Relaxed structures: LaRh2PtB

In LaRh2PtB, one La atom in 6 was replaced by Y or Hf. All runs used one cell of 30 atoms, in which the atoms and the lattice relaxed.

LaRh2PtB (P2/m), relaxed in r2SCAN:
{"group": "P2/m", "cell": {"a": 4.254, "b": 4.32, "c": 4.318, "beta": 90.11}, "sites": [["B", "1h", 0.5, 0.5, 0.5], ["La", "1a", 0, 0, 0], ["Pt", "1f", 0, 0.5, 0.5], ["Rh", "1e", 0.5, 0.5, 0], ["Rh", "1g", 0.5, 0, 0.5]]}

LaRh2PtB (P2/m), relaxed in PBEsol:
{"group": "P2/m", "cell": {"a": 4.23, "b": 4.28, "c": 4.279, "beta": 90.1}, "sites": [["B", "1h", 0.5, 0.5, 0.5], ["La", "1a", 0, 0, 0], ["Pt", "1f", 0, 0.5, 0.5], ["Rh", "1e", 0.5, 0.5, 0], ["Rh", "1g", 0.5, 0, 0.5]]}

Y substituting for La in LaRh2PtB (P2/m), 1 in 6, relaxed in r2SCAN:
{"group": "C2/m", "cell": {"a": 12.082, "b": 8.605, "c": 9.521, "beta": 107.74}, "sites": [["B", "4e", 0.25, 0.25, 0], ["B", "8j", 0.0835, 0.2502, 0.3334], ["La", "2b", 0, 0.5, 0], ["La", "4i", 0.1667, 0.5, 0.6671], ["La", "4i", 0.1687, 0, 0.6699], ["Pt", "4h", 0, 0.2473, 0.5], ["Pt", "8j", 0.1622, 0.2432, 0.1621], ["Rh", "4f", 0.25, 0.25, 0.5], ["Rh", "4i", 0.082, 0, 0.33], ["Rh", "4i", 0.0826, 0.5, 0.3328], ["Rh", "4i", 0.2476, 0, 0.0012], ["Rh", "8j", 0.0824, 0.2471, 0.8355], ["Y", "2a", 0, 0, 0]]}

Y substituting for La in LaRh2PtB (P2/m), 1 in 6, relaxed in PBEsol:
{"group": "C2/m", "cell": {"a": 11.996, "b": 8.53, "c": 9.462, "beta": 107.91}, "sites": [["B", "4e", 0.25, 0.25, 0], ["B", "8j", 0.0834, 0.2501, 0.3333], ["La", "2b", 0, 0.5, 0], ["La", "4i", 0.1666, 0.5, 0.667], ["La", "4i", 0.1686, 0, 0.6695], ["Pt", "4h", 0, 0.2475, 0.5], ["Pt", "8j", 0.1627, 0.2438, 0.1626], ["Rh", "4f", 0.25, 0.25, 0.5], ["Rh", "4i", 0.0822, 0, 0.3306], ["Rh", "4i", 0.0827, 0.5, 0.3328], ["Rh", "4i", 0.248, 0, 0.001], ["Rh", "8j", 0.0826, 0.2475, 0.8351], ["Y", "2a", 0, 0, 0]]}

Hf substituting for La in LaRh2PtB (P2/m), 1 in 6, relaxed in r2SCAN:
{"group": "C2/m", "cell": {"a": 12.159, "b": 8.579, "c": 9.468, "beta": 108.21}, "sites": [["B", "4e", 0.25, 0.25, 0], ["B", "8j", 0.0841, 0.2508, 0.3343], ["Hf", "2a", 0, 0, 0], ["La", "2b", 0, 0.5, 0], ["La", "4i", 0.1659, 0.5, 0.6673], ["La", "4i", 0.1717, 0, 0.6734], ["Pt", "4h", 0, 0.244, 0.5], ["Pt", "8j", 0.1559, 0.2336, 0.1566], ["Rh", "4f", 0.25, 0.25, 0.5], ["Rh", "4i", 0.0793, 0, 0.3232], ["Rh", "4i", 0.0811, 0.5, 0.3328], ["Rh", "4i", 0.2421, 0, 0.0035], ["Rh", "8j", 0.0799, 0.2414, 0.8398]]}

Hf substituting for La in LaRh2PtB (P2/m), 1 in 6, relaxed in PBEsol:
{"group": "C2/m", "cell": {"a": 12.044, "b": 8.508, "c": 9.423, "beta": 108.25}, "sites": [["B", "4e", 0.25, 0.25, 0], ["B", "8j", 0.0839, 0.2507, 0.3341], ["Hf", "2a", 0, 0, 0], ["La", "2b", 0, 0.5, 0], ["La", "4i", 0.1657, 0.5, 0.667], ["La", "4i", 0.1715, 0, 0.6724], ["Pt", "4h", 0, 0.2445, 0.5], ["Pt", "8j", 0.1569, 0.235, 0.1574], ["Rh", "4f", 0.25, 0.25, 0.5], ["Rh", "4i", 0.0799, 0, 0.3239], ["Rh", "4i", 0.0813, 0.5, 0.3327], ["Rh", "4i", 0.2429, 0, 0.003], ["Rh", "8j", 0.0803, 0.2421, 0.8392]]}
